Computed properties of K2GaO2F (P-3m1)

This crystal was modelled from Li2RhO2F (P-3m1) by replacing Li by K, then replacing Rh by Ga.

Our DFT code relaxed the cell in r2SCAN, with our DFT code's soft PAW datasets, plane waves to 500 eV, Gaussian smearing of 0.1 eV. That geometry also served for RPA@r2SCAN (VASP). A copy was also relaxed with the hybrid HSE06 (our DFT code) and PBEsol (our DFT code).

Computing times, on virtual CPUs of a shared AMD EPYC server
Method | k-points | One run
r2SCAN (our DFT code) | 14×14×5 | 48 s on 1 CPU
PBEsol (our DFT code) | 14×14×5 | 30 s on 1 CPU
r2SCAN+rVV10 (VASP) | 14×14×5 | not given
PBE0 (VASP) | 5×5×2 | not given
HSE06 (our DFT code) | 13×13×5 | 53 s on 6 CPUs
RPA@r2SCAN (VASP) | n/a | not given
One run is the wall time to compute the 6-atom cell from scratch, at fixed geometry with those k-points, plus any analysis of its bands, orbitals and charges, which differs between methods. Semilocal runs correct the energies, forces and stresses of PBE0 (VASP) for a coarse k-mesh, and a single run's time leaves them out. The RPA's time for a cell covers about twenty starts of its program, on the primitive cell and several k-meshes, which count as one run.

The RPA's numerical error is about 5 meV per atom in a crystal with a clear gap and 15 in one without (40 in a magnetic metal), or at times three times that, so it doesn't resolve smaller differences.

The crystal is trigonal (P-3m1). Its primitive cell in POSCAR format:
K2GaO2F
1.0
3.1383 0 0
-1.5692 2.7178 0
0 0 9.4523
K O F Ga
2 2 1 1
Direct
0.3333 0.6667 0.3136
0.6667 0.3333 0.6864
0.3333 0.6667 0.8934
0.6667 0.3333 0.1066
0 0 0.5
0 0 0

K has 3 F at 2.53 and 3 O at 2.67 Å; Ga has 6 O at 2.07 Å.

Property | r2SCAN | HSE06 | PBEsol | RPA@r2SCAN
Band gap (eV) | 3.94 | 4.81 | 3.21 | n/a
Formation energy (eV/atom) | −2.153 | −1.980 | −2.001 | −2.184
Volume per atom (Å³) | 13.44 | 13.53 | 13.42 | n/a
Bulk modulus (GPa) | n/a | 91 | 88 | n/a
Harmonic-mean electron mass (m_e) | 0.419 | 0.405 | 0.402 | n/a
Shear modulus (GPa) | n/a | 38 | 38 | n/a
Debye temperature from elasticity (K) | n/a | 427 | 428 | n/a

In r2SCAN the gap is indirect; the valence edge is mainly O p.

At 0 K, r2SCAN finds no imaginary vibration at the zone centre.